Relaxed structures from a DFT study of Ru on Si's site in GeSi (F-43m); ordered model, neutral

They can include metastable forms, forms that only their symmetry keeps from distorting, and reference structures, such as a clean host or a free molecule. Many lattices were held, and may come from another functional.

A supercell with the defect (32 Ge, 1 Ru and 31 Si atoms), relaxed in r2SCAN:
64
Lattice="0 11.1066 0 -11.1066 0 0 0 0 11.1066" pbc="T T T"
Ge -11.092 0.015 0.014
Ge -5.551 0 -0.001
Ge -8.344 2.763 0.014
Ge -2.778 2.778 -0.001
Ge 0 5.556 -0.001
Ge -8.329 8.329 -0.001
Ru -9.718 1.39 1.388
Si -4.165 1.389 1.388
Si -6.943 4.165 1.395
Si -1.387 4.165 1.381
Si -9.718 6.943 1.388
Si -4.165 6.943 1.388
Si -6.942 9.72 1.382
Si -1.387 9.72 1.395
Ge -8.344 0.015 2.762
Ge -2.778 0 2.777
Ge -11.092 2.763 2.762
Ge -5.552 2.778 2.777
Ge -8.329 5.556 2.777
Ge -2.776 5.554 2.778
Ge -5.553 8.331 2.779
Ge -0.001 8.329 2.777
Si -6.943 1.396 4.164
Si -1.387 1.383 4.164
Si -9.711 4.165 4.164
Si -4.164 4.165 4.164
Si -6.942 6.943 4.164
Si -1.387 6.942 4.164
Si -9.725 9.72 4.164
Si -4.165 9.72 4.164
Ge -5.553 -0.001 5.553
Ge -0.001 0 5.555
Ge -8.329 2.778 5.555
Ge -2.776 2.78 5.553
Ge -5.553 5.554 5.553
Ge -0.002 5.554 5.553
Ge -8.328 8.331 5.553
Ge -2.777 8.331 5.553
Si -9.718 1.389 6.942
Si -4.165 1.389 6.942
Si -6.942 4.165 6.942
Si -1.387 4.165 6.941
Si -9.718 6.943 6.942
Si -4.165 6.943 6.942
Si -6.942 9.72 6.941
Si -1.387 9.72 6.942
Ge -8.329 0 8.328
Ge -2.776 -0.001 8.33
Ge -5.553 2.78 8.33
Ge -0.001 2.778 8.328
Ge -8.328 5.554 8.33
Ge -2.777 5.554 8.33
Ge -5.553 8.331 8.33
Ge -0.002 8.331 8.33
Si -6.943 1.382 9.719
Si -1.387 1.396 9.719
Si -9.725 4.165 9.719
Si -4.165 4.165 9.719
Si -6.942 6.942 9.719
Si -1.388 6.943 9.719
Si -9.711 9.72 9.719
Si -4.164 9.72 9.719
Ge -5.553 5.554 11.105
Ge -2.776 8.331 11.105

A supercell with the defect (108 Ge, 1 Ru and 107 Si atoms), relaxed in r2SCAN:
216
Lattice="0 16.6599 0 -16.6599 0 0 0 0 16.6599" pbc="T T T"
Ge -16.643 0.017 0.016
Ge -5.553 0.001 0.001
Ge -13.899 2.761 0.016
Ge -8.33 2.776 0.001
Ge -11.107 5.553 -0.001
Ge -5.553 5.554 -0.001
Ge -13.884 8.33 0.001
Ge -8.33 8.33 -0.001
Ge -2.776 8.331 -0.001
Ge -11.106 11.106 -0.001
Ge -5.553 11.107 -0.001
Ge 0.001 11.107 0.001
Ge -8.329 13.884 -0.001
Ge -2.776 13.884 -0.001
Ru -15.272 1.388 1.389
Si -9.72 1.388 1.389
Si -4.164 1.388 1.389
Si -12.497 4.163 1.395
Si -6.942 4.165 1.389
Si -1.387 4.163 1.382
Si -15.272 6.94 1.389
Si -9.719 6.941 1.391
Si -4.165 6.941 1.387
Si -12.495 9.718 1.389
Si -6.942 9.718 1.389
Si -1.389 9.718 1.389
Si -15.272 12.496 1.389
Si -9.719 12.495 1.387
Si -4.165 12.495 1.391
Si -12.497 15.273 1.382
Si -6.942 15.271 1.389
Si -1.387 15.273 1.395
Ge -13.899 0.017 2.76
Ge -8.33 0.001 2.775
Ge -2.778 -0.001 2.778
Ge -16.643 2.761 2.76
Ge -11.105 2.778 2.778
Ge -5.553 2.776 2.775
Ge -13.881 5.555 2.778
Ge -8.329 5.554 2.777
Ge -2.776 5.553 2.777
Ge -11.106 8.331 2.777
Ge -5.553 8.33 2.777
Ge 0.001 8.33 2.775
Ge -13.884 11.107 2.775
Ge -8.33 11.107 2.777
Ge -2.776 11.106 2.777
Ge -11.107 13.884 2.777
Ge -5.553 13.884 2.777
Ge -0.001 13.882 2.778
Si -12.497 1.394 4.163
Si -6.942 1.388 4.165
Si -1.387 1.382 4.163
Si -15.266 4.163 4.163
Si -9.718 4.165 4.166
Si -4.164 4.163 4.164
Si -12.495 6.942 4.166
Si -6.942 6.941 4.165
Si -1.387 6.94 4.164
Si -15.272 9.718 4.165
Si -9.719 9.718 4.165
Si -4.165 9.718 4.165
Si -12.497 12.496 4.164
Si -6.942 12.495 4.165
Si -1.389 12.494 4.166
Si -15.278 15.273 4.163
Si -9.72 15.273 4.164
Si -4.166 15.271 4.166
Ge -11.107 0 5.552
Ge -5.553 0 5.553
Ge -0.001 -0.001 5.555
Ge -13.881 2.778 5.555
Ge -8.329 2.777 5.553
Ge -2.776 2.777 5.552
Ge -11.107 5.553 5.552
Ge -5.552 5.553 5.553
Ge 0 5.553 5.552
Ge -13.883 8.331 5.553
Ge -8.33 8.33 5.553
Ge -2.776 8.329 5.553
Ge -11.107 11.108 5.553
Ge -5.553 11.107 5.553
Ge 0 11.106 5.553
Ge -13.883 13.884 5.552
Ge -8.33 13.884 5.553
Ge -2.776 13.884 5.552
Si -15.272 1.388 6.94
Si -9.719 1.39 6.942
Si -4.165 1.386 6.942
Si -12.495 4.165 6.943
Si -6.942 4.164 6.942
Si -1.387 4.163 6.941
Si -15.27 6.941 6.942
Si -9.719 6.941 6.941
Si -4.165 6.941 6.942
Si -12.496 9.718 6.942
Si -6.942 9.718 6.942
Si -1.388 9.718 6.942
Si -15.274 12.495 6.942
Si -9.719 12.495 6.942
Si -4.165 12.495 6.941
Si -12.497 15.273 6.941
Si -6.942 15.271 6.942
Si -1.389 15.271 6.943
Ge -13.884 0.001 8.329
Ge -8.33 0 8.329
Ge -2.776 0 8.33
Ge -11.106 2.777 8.33
Ge -5.553 2.777 8.329
Ge 0.001 2.776 8.329
Ge -13.883 5.554 8.33
Ge -8.33 5.554 8.33
Ge -2.776 5.553 8.329
Ge -11.106 8.33 8.33
Ge -5.553 8.33 8.329
Ge 0 8.33 8.329
Ge -13.883 11.107 8.329
Ge -8.33 11.107 8.329
Ge -2.776 11.107 8.33
Ge -11.107 13.884 8.329
Ge -5.553 13.884 8.33
Ge 0 13.884 8.33
Si -12.495 1.388 9.719
Si -6.942 1.388 9.719
Si -1.389 1.388 9.719
Si -15.272 4.165 9.719
Si -9.719 4.164 9.719
Si -4.165 4.164 9.718
Si -12.496 6.941 9.719
Si -6.942 6.941 9.719
Si -1.388 6.941 9.718
Si -15.272 9.718 9.719
Si -9.719 9.718 9.719
Si -4.165 9.718 9.719
Si -12.496 12.495 9.718
Si -6.942 12.495 9.719
Si -1.388 12.495 9.719
Si -15.272 15.271 9.719
Si -9.719 15.271 9.718
Si -4.165 15.271 9.719
Ge -11.106 0 11.106
Ge -5.553 0 11.107
Ge 0.001 0.001 11.106
Ge -13.884 2.776 11.106
Ge -8.33 2.777 11.107
Ge -2.776 2.777 11.106
Ge -11.107 5.553 11.107
Ge -5.553 5.554 11.106
Ge 0 5.554 11.106
Ge -13.883 8.33 11.107
Ge -8.33 8.33 11.106
Ge -2.776 8.33 11.106
Ge -11.106 11.107 11.106
Ge -5.553 11.107 11.106
Ge 0 11.107 11.107
Ge -13.883 13.884 11.106
Ge -8.33 13.884 11.106
Ge -2.776 13.884 11.107
Si -15.272 1.388 12.497
Si -9.719 1.386 12.495
Si -4.165 1.39 12.495
Si -12.497 4.163 12.496
Si -6.942 4.164 12.495
Si -1.389 4.165 12.494
Si -15.274 6.941 12.495
Si -9.719 6.941 12.496
Si -4.165 6.941 12.496
Si -12.496 9.718 12.495
Si -6.942 9.718 12.495
Si -1.388 9.718 12.495
Si -15.27 12.495 12.495
Si -9.719 12.495 12.496
Si -4.165 12.495 12.496
Si -12.495 15.271 12.494
Si -6.942 15.271 12.495
Si -1.387 15.273 12.496
Ge -13.881 -0.001 13.881
Ge -8.329 0 13.883
Ge -2.776 0 13.883
Ge -11.107 2.777 13.883
Ge -5.553 2.777 13.883
Ge -0.001 2.778 13.881
Ge -13.883 5.553 13.883
Ge -8.33 5.553 13.883
Ge -2.776 5.553 13.883
Ge -11.107 8.329 13.883
Ge -5.553 8.33 13.883
Ge 0 8.331 13.883
Ge -13.883 11.106 13.883
Ge -8.33 11.107 13.883
Ge -2.776 11.108 13.883
Ge -11.107 13.884 13.883
Ge -5.552 13.884 13.883
Ge 0 13.884 13.883
Si -12.497 1.382 15.274
Si -6.942 1.388 15.272
Si -1.387 1.394 15.274
Si -15.278 4.163 15.274
Si -9.72 4.163 15.273
Si -4.166 4.165 15.272
Si -12.497 6.94 15.273
Si -6.942 6.941 15.272
Si -1.389 6.942 15.272
Si -15.272 9.718 15.272
Si -9.719 9.718 15.272
Si -4.165 9.718 15.272
Si -12.495 12.494 15.272
Si -6.942 12.495 15.272
Si -1.387 12.496 15.273
Si -15.266 15.273 15.274
Si -9.718 15.271 15.272
Si -4.164 15.273 15.273
Ge -11.105 -0.001 16.658
Ge -2.778 2.778 16.658
Ge -0.001 5.555 16.658
Ge -13.881 13.882 16.658

A supercell with the defect (32 Ge, 1 Ru and 31 Si atoms), relaxed in HSE06 with r2SCAN's correction to the forces for the k-mesh:
64
Lattice="0 11.0927 0 -11.0927 0 0 0 0 11.0927" pbc="T T T"
Ge -11.079 0.014 0.012
Ge -8.336 2.757 0.016
Ru -9.71 1.383 1.39
Si -4.16 1.386 1.387
Si -6.936 4.157 1.392
Si -1.385 4.158 1.378
Si -9.707 6.932 1.387
Si -4.161 6.932 1.387
Si -6.935 9.707 1.379
Si -1.387 9.706 1.394
Ge -8.332 0.014 2.76
Ge -2.774 0 2.773
Ge -11.079 2.761 2.76
Ge -5.544 2.776 2.772
Ge -8.317 5.549 2.772
Ge -2.772 5.546 2.774
Ge -5.547 8.321 2.774
Ge 0 8.318 2.773
Si -6.935 1.395 4.159
Si -1.387 1.379 4.16
Si -9.698 4.158 4.159
Si -4.16 4.158 4.16
Si -6.935 6.933 4.16
Si -1.387 6.931 4.16
Si -9.714 9.706 4.16
Si -4.161 9.706 4.16
Ge 0 0 5.548
Ge -8.318 2.775 5.548
Ge -2.772 2.775 5.546
Ge -5.545 5.547 5.545
Ge -0.001 5.546 5.545
Ge -8.318 8.32 5.546
Ge -2.772 8.32 5.546
Ge -5.547 11.092 5.545
Si -9.707 1.386 6.934
Si -4.161 1.386 6.934
Si -6.934 4.159 6.934
Si -1.387 4.158 6.933
Si -9.707 6.932 6.934
Si -4.161 6.932 6.934
Si -6.935 9.706 6.933
Si -1.387 9.706 6.935
Ge -8.317 0.001 8.317
Ge -11.092 2.776 8.317
Ge -5.546 2.775 8.319
Ge -8.317 5.546 8.319
Ge -2.772 5.547 8.318
Ge -5.545 8.321 8.318
Ge -0.001 8.321 8.32
Ge -2.772 11.092 8.32
Si -6.936 1.381 9.709
Si -1.385 1.395 9.708
Si -9.712 4.157 9.709
Si -4.161 4.159 9.707
Si -6.934 6.932 9.707
Si -1.387 6.933 9.708
Si -9.698 9.707 9.708
Si -4.16 9.706 9.708
Ge -5.544 0.001 11.09
Ge -2.775 2.775 11.091
Ge -11.091 5.549 11.09
Ge -5.546 5.546 11.09
Ge -8.318 8.318 11.091
Ge -2.772 8.32 11.091

A supercell with the defect (32 Ge, 1 Ru and 31 Si atoms), relaxed in PBEsol with r2SCAN's correction to the forces for the k-mesh:
64
Lattice="0 11.1205 0 -11.1205 0 0 0 0 11.1205" pbc="T T T"
Ge -11.097 0.024 0.023
Ge -5.558 0 -0.001
Ge -8.363 2.757 0.023
Ge -2.781 2.781 -0.001
Ge 0 5.562 -0.001
Ge -8.34 8.34 -0.001
Ru -9.731 1.389 1.391
Si -4.171 1.389 1.391
Si -6.954 4.167 1.398
Si -1.388 4.167 1.384
Si -9.731 6.95 1.391
Si -4.171 6.95 1.391
Si -6.954 9.733 1.384
Si -1.388 9.733 1.398
Ge -8.363 0.024 2.756
Ge -2.781 0 2.78
Ge -11.097 2.757 2.756
Ge -5.558 2.781 2.78
Ge -8.34 5.562 2.78
Ge -2.779 5.56 2.782
Ge -5.561 8.342 2.782
Ge 0 8.34 2.78
Si -6.954 1.396 4.168
Si -1.388 1.382 4.168
Si -9.724 4.167 4.168
Si -4.171 4.169 4.17
Si -6.952 6.95 4.17
Si -1.39 6.95 4.17
Si -9.738 9.733 4.168
Si -4.171 9.731 4.17
Ge 0 0 5.561
Ge -8.34 2.781 5.561
Ge -2.779 2.783 5.559
Ge -5.56 5.561 5.56
Ge -0.002 5.56 5.559
Ge -8.338 8.342 5.559
Ge -2.78 8.341 5.56
Ge -5.561 11.119 5.559
Si -9.731 1.389 6.951
Si -4.171 1.389 6.951
Si -6.952 4.169 6.951
Si -1.39 4.169 6.951
Si -9.731 6.95 6.951
Si -4.171 6.95 6.951
Si -6.952 9.731 6.951
Si -1.39 9.731 6.951
Ge -8.34 0 8.338
Ge -5.561 2.783 8.341
Ge 0 2.781 8.338
Ge -8.338 5.56 8.341
Ge -2.78 5.561 8.34
Ge -5.56 8.341 8.34
Ge -0.002 8.342 8.341
Ge -2.779 11.119 8.341
Si -6.954 1.382 9.734
Si -1.388 1.396 9.734
Si -9.738 4.167 9.734
Si -4.171 4.169 9.732
Si -6.952 6.95 9.732
Si -1.39 6.95 9.732
Si -9.724 9.733 9.734
Si -4.171 9.731 9.732
Ge -5.561 5.56 11.118
Ge -2.779 8.342 11.118
